Relaxed structures: Sr4SbTe3

One point defect at a time was put into Sr4SbTe3: Sr vacancy (next to 6 Te); Te vacancy. The perfect cell has 32 atoms. Its lattice was held, and the atoms relaxed.

Sr4SbTe3 (Pm-3m), relaxed in r2SCAN+SOC (our DFT code):
{"group": "Pm-3m", "cell": {"a": 6.713}, "sites": [["Sb", "1b", 0.5, 0.5, 0.5], ["Sr", "1a", 0, 0, 0], ["Sr", "3c", 0, 0.5, 0.5], ["Te", "3d", 0, 0, 0.5]]}

Sr4SbTe3 (Pm-3m), relaxed in OFR2 (VASP):
{"group": "Pm-3m", "cell": {"a": 6.623}, "sites": [["Sb", "1b", 0.5, 0.5, 0.5], ["Sr", "1a", 0, 0, 0], ["Sr", "3c", 0, 0.5, 0.5], ["Te", "3d", 0, 0, 0.5]]}

Sr4SbTe3 (Pm-3m), relaxed in WC (SIESTA):
{"group": "Pm-3m", "cell": {"a": 6.598}, "sites": [["Sb", "1b", 0.5, 0.5, 0.5], ["Sr", "1a", 0, 0, 0], ["Sr", "3c", 0, 0.5, 0.5], ["Te", "3d", 0, 0, 0.5]]}

A neutral Sr vacancy (next to 6 Te) in Sr4SbTe3 (Pm-3m), 32-atom cell, relaxed in r2SCAN (our DFT code):
{"group": "Im-3m", "cell": {"a": 13.423}, "sites": [["Sb", "8c", 0.25, 0.25, 0.25], ["Sr", "6b", 0, 0, 0.5], ["Sr", "24h", 0, 0.2473, 0.2473], ["Te", "12d", 0, 0.25, 0.5], ["Te", "12e", 0, 0, 0.2544]]}

A neutral Sr vacancy (next to 6 Te) in Sr4SbTe3 (Pm-3m), 32-atom cell, relaxed in PBEsol (our DFT code):
{"group": "Im-3m", "cell": {"a": 13.216}, "sites": [["Sb", "8c", 0.25, 0.25, 0.25], ["Sr", "6b", 0, 0, 0.5], ["Sr", "24h", 0, 0.2476, 0.2476], ["Te", "12d", 0, 0.25, 0.5], ["Te", "12e", 0, 0, 0.2532]]}

A neutral Sr vacancy (next to 6 Te) in Sr4SbTe3 (Pm-3m), 32-atom cell, relaxed in r2SCAN+SOC (our DFT code):
{"group": "Im-3m", "cell": {"a": 13.426}, "sites": [["Sb", "8c", 0.25, 0.25, 0.25], ["Sr", "6b", 0, 0, 0.5], ["Sr", "24h", 0, 0.2475, 0.2475], ["Te", "12d", 0, 0.25, 0.5], ["Te", "12e", 0, 0, 0.2545]]}

A neutral Sr vacancy (next to 6 Te) in Sr4SbTe3 (Pm-3m), 32-atom cell, relaxed in OFR2 (VASP):
{"group": "Im-3m", "cell": {"a": 13.245}, "sites": [["Sb", "8c", 0.25, 0.25, 0.25], ["Sr", "6b", 0, 0, 0.5], ["Sr", "24h", 0, 0.2476, 0.2476], ["Te", "12d", 0, 0.25, 0.5], ["Te", "12e", 0, 0, 0.2532]]}

A neutral Sr vacancy (next to 6 Te) in Sr4SbTe3 (Pm-3m), 32-atom cell, relaxed in WC (SIESTA):
{"group": "Im-3m", "cell": {"a": 13.197}, "sites": [["Sb", "8c", 0.25, 0.25, 0.25], ["Sr", "6b", 0, 0, 0.5], ["Sr", "24h", 0, 0.2477, 0.2477], ["Te", "12d", 0, 0.25, 0.5], ["Te", "12e", 0, 0, 0.2521]]}

A neutral Te vacancy in Sr4SbTe3 (Pm-3m), 32-atom cell, relaxed in r2SCAN (our DFT code):
{"group": "I4/mmm", "cell": {"a": 13.423, "c": 13.423}, "sites": [["Sb", "8h", 0.2462, 0.2462, 0], ["Sr", "4d", 0, 0.5, 0.25], ["Sr", "4e", 0, 0, 0.2648], ["Sr", "8f", 0.25, 0.25, 0.25], ["Sr", "8i", 0, 0.2633, 0], ["Sr", "8j", 0, 0.2506, 0.5], ["Te", "2b", 0, 0, 0.5], ["Te", "4c", 0, 0.5, 0], ["Te", "16n", 0, 0.2472, 0.2479]]}

A neutral Te vacancy in Sr4SbTe3 (Pm-3m), 32-atom cell, relaxed in PBEsol (our DFT code):
{"group": "I4/mmm", "cell": {"a": 13.216, "c": 13.216}, "sites": [["Sb", "8h", 0.2466, 0.2466, 0], ["Sr", "4d", 0, 0.5, 0.25], ["Sr", "4e", 0, 0, 0.2635], ["Sr", "8f", 0.25, 0.25, 0.25], ["Sr", "8i", 0, 0.2622, 0], ["Sr", "8j", 0, 0.2505, 0.5], ["Te", "2b", 0, 0, 0.5], ["Te", "4c", 0, 0.5, 0], ["Te", "16n", 0, 0.2474, 0.2479]]}

A neutral Te vacancy in Sr4SbTe3 (Pm-3m), 32-atom cell, relaxed in r2SCAN+SOC (our DFT code):
{"group": "I4/mmm", "cell": {"a": 13.426, "c": 13.426}, "sites": [["Sb", "8h", 0.2462, 0.2462, 0], ["Sr", "4d", 0, 0.5, 0.25], ["Sr", "4e", 0, 0, 0.2647], ["Sr", "8f", 0.25, 0.25, 0.25], ["Sr", "8i", 0, 0.2633, 0], ["Sr", "8j", 0, 0.2506, 0.5], ["Te", "2b", 0, 0, 0.5], ["Te", "4c", 0, 0.5, 0], ["Te", "16n", 0, 0.2472, 0.2479]]}

A neutral Te vacancy in Sr4SbTe3 (Pm-3m), 32-atom cell, relaxed in OFR2 (VASP):
{"group": "I4/mmm", "cell": {"a": 13.245, "c": 13.245}, "sites": [["Sb", "8h", 0.2464, 0.2464, 0], ["Sr", "4d", 0, 0.5, 0.25], ["Sr", "4e", 0, 0, 0.2636], ["Sr", "8f", 0.25, 0.25, 0.25], ["Sr", "8i", 0, 0.2625, 0], ["Sr", "8j", 0, 0.2506, 0.5], ["Te", "2b", 0, 0, 0.5], ["Te", "4c", 0, 0.5, 0], ["Te", "16n", 0, 0.2474, 0.248]]}

A neutral Te vacancy in Sr4SbTe3 (Pm-3m), 32-atom cell, relaxed in WC (SIESTA):
{"group": "I4/mmm", "cell": {"a": 13.197, "c": 13.197}, "sites": [["Sb", "8h", 0.2465, 0.2465, 0], ["Sr", "4d", 0, 0.5, 0.25], ["Sr", "4e", 0, 0, 0.2632], ["Sr", "8f", 0.25, 0.25, 0.25], ["Sr", "8i", 0, 0.2616, 0], ["Sr", "8j", 0, 0.2505, 0.5], ["Te", "2b", 0, 0, 0.5], ["Te", "4c", 0, 0.5, 0], ["Te", "16n", 0, 0.2471, 0.2477]]}
